Computed properties of Y3Au3Ag3AlGa2 (Imm2)

This crystal was derived from YAuAgAl (F-43m) by replacing 66.7% of the Al by Ga in an ordered pattern.

r2SCAN: meta-GGA DFT (our DFT code), gave the structure
HSE06: hybrid DFT (our DFT code), relaxed for itself
PBEsol: plane-wave DFT (our DFT code), relaxed for itself
PET-OMat-S: machine-learned potential, relaxed for itself

Computing times, on virtual CPUs of a shared AMD EPYC server
Method | k-points | One run
r2SCAN (our DFT code) | 9×9×9 | 4.2 min on 2 CPUs
PBEsol (our DFT code) | 9×9×9 | 3.4 min on 2 CPUs
TM (VASP) | 9×9×9 | not given
HSE06 (our DFT code) | 9×9×9 | 3.2 min on 16 CPUs
PET-OMat-S | n/a | under 1 s on 1 CPU
One run is the wall time to compute the 12-atom cell from scratch, at fixed geometry with those k-points, plus any analysis of its bands, orbitals and charges, which differs between methods.

A machine-learned potential finds that this structure, once disturbed, distorts and gains at least 9 meV per atom. HSE06 tends to make a metal's bands too wide and its moments too large, so a GGA is often nearer to measurement. The density of states is a broadened average over interpolated bands, and can be 20% or more from the value at the Fermi level itself.

data_Y3Au3Ag3AlGa2
_symmetry_space_group_name_H-M 'Imm2'
_symmetry_Int_Tables_number 44
_cell_length_a 4.775
_cell_length_b 14.321
_cell_length_c 6.872
_cell_angle_alpha 90
_cell_angle_beta 90
_cell_angle_gamma 90
loop_
_atom_site_label
_atom_site_fract_x
_atom_site_fract_y
_atom_site_fract_z
Ga1 0 0.1631 0.4992
Al1 0.5 0 0.0016
Y1 0 0.1759 0.0015
Y2 0.5 0 0.497
Ag1 0 0.3389 0.7412
Ag2 0 0 0.7657
Au1 0 0 0.224
Au2 0 0.3436 0.2639

Formation energy (eV/atom): r2SCAN gives −0.545, HSE06 gives −0.556, PBEsol gives −0.548, PET-OMat-S gives −0.526
Volume per atom (Å³): r2SCAN gives 19.58, HSE06 gives 19.70, PBEsol gives 19.06, PET-OMat-S gives 19.88
Density of states within 0.4 eV of E_F (states/eV per atom): r2SCAN gives 0.35, HSE06 gives 0.30, PBEsol gives 0.37

It has no band gap in r2SCAN. It has none in HSE06 either.

At 0 K, r2SCAN finds a vibration that is very soft or unstable.